Relaxed structures: MgCdSSe

In MgCdSSe, one Se atom in 6 (site 1 of 3) was replaced by N or Sb. All runs used one cell of 24 atoms, in which the atoms and the lattice relaxed.

MgCdSSe (Pmm2), relaxed in PBEsol (VASP):
{"group": "Pmm2", "cell": {"a": 4.168, "b": 4.169, "c": 17.54}, "sites": [["Cd", "1a", 0, 0, 0.6607], ["Cd", "1d", 0.5, 0.5, 0.1764], ["Cd", "1d", 0.5, 0.5, 0.8249], ["Mg", "1a", 0, 0, 0.0006], ["Mg", "1a", 0, 0, 0.3339], ["Mg", "1d", 0.5, 0.5, 0.5035], ["S", "1b", 0, 0.5, 0.2589], ["S", "1b", 0, 0.5, 0.5784], ["S", "1c", 0.5, 0, 0.7428], ["Se", "1b", 0, 0.5, 0.9159], ["Se", "1c", 0.5, 0, 0.0853], ["Se", "1c", 0.5, 0, 0.4187]]}

N substituting for Se (site 1 of 3) in MgCdSSe (Pmm2), 1 in 6, spin-polarized, relaxed in PBEsol (VASP):
24
Lattice="-4.1367 4.1361 0 -4.1367 -4.1361 0 4.1367 0 16.8357" pbc="T T T"
Mg -8.237 0 0.089
Mg -4.173 0 0.089
Se -2.068 0 1.537
Se -6.205 0 1.634
Cd -2.068 -2.011 3.214
Cd -2.068 2.011 3.214
S -4.137 -2.068 4.651
S -4.137 2.068 4.651
Mg -4.498 0 6
Mg 0.362 0 6
Se -2.068 0 7.048
N -6.205 0 7.05
Mg -2.068 -2.43 8.103
Mg -2.068 2.43 8.103
S 0 -2.068 9.448
S 0 2.068 9.448
Cd -4.081 0 10.883
Cd -0.056 0 10.883
S 2.068 0 12.308
S -2.068 0 12.402
Cd -2.068 -2.107 13.802
Cd -2.068 2.107 13.802
Se 0 -2.068 15.418
Se 0 2.068 15.418

Sb substituting for Se (site 1 of 3) in MgCdSSe (Pmm2), 1 in 6, relaxed in PBEsol (VASP):
24
Lattice="-4.1384 4.1388 0 -4.1384 -4.1388 0 4.1384 0 18.2158" pbc="T T T"
Se -6.208 0 1.437
Se -2.069 0 1.504
Cd -2.069 -2.106 3.082
Cd -2.069 2.106 3.082
S -4.138 -2.069 4.55
S -4.138 2.069 4.55
Mg -4.057 0 5.891
Mg -0.081 0 5.891
Sb -6.208 0 7.625
Se -2.069 0 7.625
Mg -2.069 -1.989 9.359
Mg -2.069 1.989 9.359
S 0 -2.069 10.699
S 0 2.069 10.699
Cd -4.173 0 12.163
Cd 0.035 0 12.163
S -2.069 0 13.587
S 2.069 0 13.65
Cd -2.069 -2.044 15.074
Cd -2.069 2.044 15.074
Se 0 -2.069 16.685
Se 0 2.069 16.685
Mg 0.024 0 18.186
Mg 4.115 0 18.186
